Computed properties of B5AlAs2Sb4 (P3m1)

B5AlAs2Sb4 was built from Ga5AlP2Sb4 (P3m1; itself made from GaSb by substitution) by replacing P by As, then replacing Ga by B.

How was it computed?
Our DFT code relaxed the cell in r2SCAN, with our DFT code's soft PAW datasets, plane waves to 500 eV, Gaussian smearing of 0.1 eV. A copy was also relaxed with PBEsol (our DFT code) and the machine-learned potential MACE-MPA-0.

Computing times, on virtual CPUs of a shared AMD EPYC server
Method | k-points | One run
r2SCAN (our DFT code) | 10×10×2 | 78 s on 1 CPU
PBEsol (our DFT code) | 10×10×2 | 38 s on 1 CPU
revTPSS (VASP) | 10×10×2 | not given
TASK (VASP) | 10×10×2 | not given
HSE06 (VASP) | 10×10×2 | not given
MACE-MPA-0 | n/a | under 1 s on 1 CPU
One run is the wall time to compute the 12-atom cell from scratch, at fixed geometry with those k-points, plus any analysis of its bands, orbitals and charges, which differs between methods. HSE06 (VASP) takes its exact exchange from every second k-point along each axis.

The density of states is a broadened average over interpolated bands, and can be 20% or more from the value at the Fermi level itself.

Where are the atoms?
The crystal is trigonal (P3m1). Its primitive cell in POSCAR format:
B5AlAs2Sb4
1.0
3.6799 0 0
-1.8399 3.1869 0
0 0 18.5827
Al As B Sb
1 2 5 4
Direct
0.3333 0.6667 0.6612
0.3333 0.6667 0.0547
0.6667 0.3333 0.2009
0 0 0.0201
0.3333 0.6667 0.1661
0.6667 0.3333 0.3122
0 0 0.4757
0.6667 0.3333 0.8565
0 0 0.3534
0.3333 0.6667 0.5178
0.6667 0.3333 0.7342
0 0 0.8972

What is known of its stability?
At 0 K, r2SCAN finds no imaginary vibration at the zone centre, though PBEsol finds it unstable against strain. In r2SCAN it is unstable against its elements.

What does the calculation predict?
Method | Formation energy (eV/atom) | Volume per atom (Å³) | Density of states within 0.4 eV of E_F (states/eV per atom) | Highest phonon at Γ (cm⁻¹)
r2SCAN | 0.273 | 18.16 | 0.14 | 665
PBEsol | 0.321 | 17.66 | 0.18 | 665
MACE-MPA-0 | 0.284 | 18.28 | n/a | 508

It has no band gap in r2SCAN. It has none in HSE06 either. Local-orbital optB88-vdW in the program CP2K has no result, as it failed a test of convergence.